Relaxed structures: Ge3SiO8

One point defect at a time was put into Ge3SiO8: O vacancy (site 1 of 3); O vacancy (site 2 of 3); O vacancy (site 3 of 3). The perfect cell has 36 atoms. Its lattice was held, and the atoms relaxed.

A neutral O vacancy (site 1 of 3) in Ge3SiO8 (Immm), 36-atom cell, relaxed in r2SCAN (VASP):
{"group": "Imm2", "cell": {"a": 6.171, "b": 16.966, "c": 6.154}, "sites": [["Ge", "2b", 0, 0.5, 0.0021], ["Ge", "4d", 0, 0.0772, 0.4807], ["Ge", "4d", 0, 0.1666, 0.9969], ["Ge", "4d", 0, 0.248, 0.5026], ["Ge", "4d", 0, 0.4167, 0.5035], ["O", "2a", 0, 0, 0.7063], ["O", "2b", 0, 0.5, 0.3063], ["O", "2b", 0, 0.5, 0.6988], ["O", "4d", 0, 0.1631, 0.6941], ["O", "4d", 0, 0.1667, 0.3001], ["O", "4d", 0, 0.3329, 0.7007], ["O", "4d", 0, 0.3337, 0.3027], ["O", "8e", 0.1873, 0.0773, 0.012], ["O", "8e", 0.1885, 0.4133, 0.0002], ["O", "8e", 0.1897, 0.2542, 0.9997], ["Si", "2a", 0, 0, 0.9741], ["Si", "4d", 0, 0.3336, 0.0008]]}

A neutral O vacancy (site 2 of 3) in Ge3SiO8 (Immm), 36-atom cell, relaxed in r2SCAN (VASP):
35
Lattice="0 -6.1544 0 0 0 6.1713 -8.483 -3.0772 -3.0857" pbc="T T T"
O -7.131 -3.077 -1.932
O -6.975 -6.154 -1.207
O -4.289 -6.154 -1.2
O -8.479 -8.024 -0.048
O -5.635 -8.004 0.006
Si -5.65 -6.154 -0.028
Ge -2.818 -6.154 -0.012
O -8.479 -4.285 -0.048
O -5.635 -4.305 0.006
O -2.78 -4.274 0.043
Ge -7.051 -3.077 -0.031
Ge -4.194 -3.077 0.033
O -2.78 -1.881 0.043
Ge -1.354 -3.077 0.644
O -7.014 -6.154 1.128
O -4.314 -6.154 1.144
O -1.343 -6.154 1.162
O -7.149 -3.077 1.886
O -4.161 -3.077 1.956
Ge -7.098 -6.154 3.021
Ge -4.257 -6.154 3.045
O -2.836 -4.913 3.038
Ge -0.001 -3.077 3.036
O -2.836 -1.242 3.038
O -5.662 -7.367 3.053
Ge -1.409 -6.154 3.09
O -5.662 -4.942 3.053
Ge -5.696 -3.077 3.068
Si -2.939 -3.077 3.225
O -1.503 -3.077 4.02
O -4.225 -3.077 4.306
O -1.354 -6.154 4.977
Si -0.009 -6.154 6.15
O -0.003 -4.316 6.15
O -0.003 -1.838 6.15

A neutral O vacancy (site 2 of 3) in Ge3SiO8 (Immm), 36-atom cell, relaxed in PBE (VASP):
35
Lattice="0 -6.244 0 0 0 6.2666 -8.5648 -3.122 -3.1333" pbc="T T T"
O -7.202 -3.122 -1.967
O -7.036 -6.244 -1.215
O -4.336 -6.244 -1.209
O -8.561 -8.145 -0.049
O -5.689 -8.126 0.007
Ge -8.551 -6.244 -0.046
Si -5.7 -6.244 -0.028
Ge -2.847 -6.244 -0.009
O -5.689 -4.362 0.007
O -8.561 -4.343 -0.049
O -2.809 -4.333 0.041
Ge -7.117 -3.122 -0.031
Ge -4.231 -3.122 0.029
O -2.809 -1.911 0.041
Ge -1.367 -3.122 0.672
O -7.076 -6.244 1.139
O -4.362 -6.244 1.155
O -1.352 -6.244 1.172
O -7.222 -3.122 1.924
O -4.198 -3.122 1.994
O -5.719 -7.469 3.1
Ge -7.17 -6.244 3.066
Ge -4.3 -6.244 3.091
Ge -1.423 -6.244 3.143
O -5.719 -5.019 3.1
O -2.866 -4.99 3.084
Ge -5.756 -3.122 3.116
O -2.866 -1.254 3.084
Si -2.977 -3.122 3.269
O -1.52 -3.122 4.048
O -4.264 -3.122 4.365
O -1.363 -6.244 5.062
Si -0.008 -6.244 6.247
O -0.001 -4.376 6.245
O -0.001 -1.868 6.245

A neutral O vacancy (site 3 of 3) in Ge3SiO8 (Immm), 36-atom cell, relaxed in r2SCAN (VASP):
{"group": "Imm2", "cell": {"a": 6.171, "b": 16.966, "c": 6.154}, "sites": [["Ge", "2b", 0, 0.5, 0.0057], ["Ge", "4d", 0, 0.0836, 0.5004], ["Ge", "4d", 0, 0.1667, 0.9993], ["Ge", "4d", 0, 0.2515, 0.5013], ["Ge", "4d", 0, 0.4217, 0.4902], ["O", "2a", 0, 0, 0.3001], ["O", "2a", 0, 0, 0.6987], ["O", "2b", 0, 0.5, 0.7069], ["O", "4d", 0, 0.1665, 0.3032], ["O", "4d", 0, 0.1673, 0.6962], ["O", "4d", 0, 0.3334, 0.2982], ["O", "4d", 0, 0.3359, 0.6982], ["O", "8e", 0.1889, 0.0784, 0.9969], ["O", "8e", 0.1897, 0.2538, 0.9985], ["O", "8e", 0.1899, 0.4131, 0.008], ["Si", "2a", 0, 0, 0.999], ["Si", "4d", 0, 0.3332, 0.9988]]}
